SnTaSbO6 (C2)

SnTaSbO6 was modelled from SnNb2O6 (C2/c) by replacing Nb by Sb, then replacing 50% of the Sb by Ta in an ordered pattern.

How was it computed?
We optimised the atoms and lattice with plane-wave r2SCAN in our DFT code, keeping the symmetry. For comparison we relaxed it with the hybrid HSE06 (our DFT code) and PBEsol (our DFT code).

Computing times, on virtual CPUs of a shared AMD EPYC server
Method | k-points | One run
r2SCAN (our DFT code) | 5×5×4 | 2.4 min on 1 CPU
PBEsol (our DFT code) | 5×5×4 | 98 s on 1 CPU
r2SCAN (our DFT code, second run) | 5×5×4 | 73 s on 1 CPU
HLE17 (VASP) | 5×5×4 | not given
HSE06 (our DFT code) | 3×3×3 | 88 s on 2 CPUs
HSEsol (VASP) | 3×3×2 | not given
One run is the wall time to compute the 18-atom cell from scratch, at fixed geometry with those k-points, plus any analysis of its bands, orbitals and charges, which differs between methods. Semilocal runs correct the energies, forces and stresses of HSE06 (our DFT code) for a coarse k-mesh, and a single run's time leaves them out.

Spin-orbit coupling is left out of the properties listed below, though the crystal holds Sb. The HSE06 k-mesh is coarse, which can put its gap about 0.1 eV off.

Where are the atoms?
The crystal is monoclinic (C2). Its primitive cell in extended XYZ format, in Å:
18
Lattice="8.6324 -2.423 -0.0332 8.6324 2.423 -0.0332 -0.1051 0 5.5402" pbc="T T T"
O 9.822 -2.025 3.238
O 7.337 2.041 2.23
O 7.285 -2.025 5.006
O 9.876 2.041 0.474
O 11.001 -0.245 5.144
O 6.16 0.256 0.317
O 6.106 -0.245 3.1
O 11.052 0.256 2.387
O 3.722 0.329 1.948
O 13.404 -0.326 3.53
O 13.491 0.329 0.756
O 3.704 -0.326 4.714
Sb 11.547 -1.244 3.573
Sb 5.561 -1.244 4.671
Ta 5.72 1.186 1.866
Ta 11.492 1.186 0.838
Sn 8.606 -1.278 1.352
Sn 8.554 1.333 4.122

What does the calculation predict?
Property | r2SCAN | HSE06 | PBEsol
Band gap (eV) | 1.53 | 2.19 | 1.03
Formation energy (eV/atom) | −2.108 | −1.944 | −1.980
Volume per atom (Å³) | 12.87 | 12.88 | 12.85
Bulk modulus (GPa) | n/a | n/a | 110

In r2SCAN the gap is direct; the valence edge is mainly Sn s and O p. In VASP, PBEsol gives a band gap of 0.94 eV (while in our DFT code it gives 1.03 eV).

What is known of its stability?
At 0 K, r2SCAN finds no imaginary vibration at the zone centre. Its r2SCAN energy of mixing from SnSb2O6 and SnTa2O6 in the C2/c structure is −14 meV/atom.